Crystal record: FeCoP (Pnma)

The starting structure is Materials Project mp-1095664.

Method
VASP relaxed the atoms and the lattice in PBE, with PBE PAW potentials (P, Fe_pv, Co), a 520 eV cutoff, Gaussian smearing of 0.1 eV and 5×8×4 k-points along the computed cell's own vectors. The spins are collinear and spin–orbit coupling is left out, so no moment has an orbital part. An atom's moment is the part within a sphere round it, so the atoms' moments needn't add up to the cell's. In a test, such moments on V to Ni lay typically 0.2 to 0.4 μB from measured ordered moments. In a test, a search of spin orders like the one below ended with antiparallel spins for three in four known antiferromagnets, and with parallel ones for seven in eight ferromagnets.

Computing times, on virtual CPUs of a shared Intel Xeon server
Method | k-points | Work | Runs | Total CPU time
PBE (VASP) | 5×8×4 | 1 cell of 12 atoms, relaxed | 6 | 2.2 h
A total includes any relaxation, mostly from another method's geometry, and further runs for band edges, spin states, other properties or references, whose cells and meshes can differ.

The PBE formation energy is against the pure elements, each relaxed by the same method, and has no fitted corrections. In a test on known compounds, such values lay typically 0.05 eV per atom from measured enthalpies, and over 0.18 in one case of ten. It doesn't show whether the crystal is stable against other compounds.

Structure
The crystal is orthorhombic (Pnma). Its 12-atom cell in JSON:
{"lattice_angstrom": [[5.6897, 0.0, 0.0], [0.0, 3.5143, 0.0], [0.0, 0.0, 6.5178]], "species": ["P", "P", "P", "P", "Fe", "Fe", "Fe", "Fe", "Co", "Co", "Co", "Co"], "fractional": [[0.7561, 0.25, 0.3798], [0.2561, 0.25, 0.1202], [0.2439, 0.75, 0.6202], [0.7439, 0.75, 0.8798], [0.0321, 0.25, 0.837], [0.5321, 0.25, 0.663], [0.9679, 0.75, 0.163], [0.4679, 0.75, 0.337], [0.1399, 0.25, 0.4335], [0.6399, 0.25, 0.0665], [0.8601, 0.75, 0.5665], [0.3601, 0.75, 0.9335]]}

Spin moments in μB, in the same order of atoms:
PBE: −0.04 −0.04 −0.04 −0.04 1.79 1.79 1.79 1.79 0.35 0.35 0.35 0.35

Results
Net spin moment of the 12-atom cell: PBE gives 8.14 μB
Formation energy: PBE gives −0.564 eV/atom
Volume: PBE gives 10.86 Å³ per atom

In PBE the state given has parallel spins, and no gap or one of under 0.1 eV. Its spins started with sizes of 3 μB on Fe and 2.5 μB on Co. The crystal was first relaxed from a start with parallel spins, and two other patterns of signs were then tried at that geometry. The first state is the one given. The nearest other had antiparallel spins that cancel, and lay 48 meV per atom of Fe above it. An order that wasn't tried may lie lower. The relaxation kept the symmetry of the atoms and their starting spins. Any distortions of under 0.02 Å were then averaged out.